Crystal record: Sr3HfMn2O9 (P-3m1)

The starting structure is a calculated one from the Alexandria database (agm004674087).

Structure relaxed by HSE06 in the program VASP. Also run on that structure: PBEsol+SOC (VASP). Relaxed separately: r2SCAN (VASP).

Computing times, on virtual CPUs of a shared Intel Xeon server
Method | k-points | One run
HSE06 (VASP) | 3×3×2 | not given
r2SCAN (VASP) | 5×5×4 | not given
PBEsol+SOC (VASP) | 5×5×4 | not given
rSCAN (VASP) | 5×5×4 | not given
TASK (VASP) | 5×5×4 | not given
SCAN0 (VASP) | 3×3×2 | not given
PBEsol+DMFT (w2dynamics) | 8×8×6 | 8.1 min on 8 CPUs
One run is the wall time to compute the 15-atom cell from scratch, at fixed geometry with those k-points, plus any analysis of its bands, orbitals and charges, which differs between methods. Semilocal runs correct the energies, forces and stresses of HSE06 (VASP) for a coarse k-mesh, and a single run's time leaves them out. DMFT's k-points and times are for primitive cells, which can have fewer atoms, and one run covers its bands and all the iterations of its loop.

The formation energy's elemental references include antiferromagnetic fcc Mn. The HSE06 k-mesh is coarse, which can put its gap about 0.1 eV off. Bulk Sr3HfMn2O9 was computed with one antiparallel order, which can lower its symmetry. At its relaxed geometry under PBEsol, the parallel order ends about 130 meV per magnetic atom higher, and no other order was tried.

The crystal is trigonal (P-3m1). Its primitive cell in extended XYZ format, in Å:
15
Lattice="5.4871 0 0 -2.7436 4.752 0 0 0 6.755" pbc="T T T"
O 2.744 0 0
O -1.372 2.376 0
O 1.372 2.376 0
O -1.316 3.928 4.571
O 4.059 0.824 2.184
O 0 1.649 4.571
O 2.744 3.103 2.184
O 1.316 3.928 4.571
O 1.428 0.824 2.184
Mn 0 3.168 5.662
Mn 2.744 1.584 1.093
Sr 0 0 0
Sr 0 3.168 2.141
Sr 2.744 1.584 4.614
Hf 0 0 3.377

Band gap (eV): HSE06 gives 3.14, r2SCAN gives 2.01, PBEsol+SOC gives 1.64
Formation energy (eV/atom): HSE06 gives −2.714, r2SCAN gives −3.009
Volume per atom (Å³): HSE06 gives 11.74, r2SCAN gives 11.80
Harmonic-mean hole mass (m_e): r2SCAN gives 1.30

In HSE06 the conduction edge is mainly Mn d. SCAN0 typically makes a semiconductor's gap 0.7 eV too wide. The hybrid SCAN0 in the program VASP disagrees on the band gap, giving 4.20 eV. Dynamical mean-field theory (PBEsol+DMFT in w2dynamics; U = 6.8 eV and J = 0.76 eV on Mn d; a static U of 8 eV on O p) describes the paramagnet at 600 K. Such results depend on U and J, and a gap is typically 0.6 eV off. The paramagnet is an insulator, whose states are 61% Mn d just below the gap and 77% just above. It has a gap of about 2.4 eV and unscreened d moments of up to 2.9 μB.

At 0 K, the machine-learned potential SevenNet-l3i5 finds a vibration that is very soft or unstable.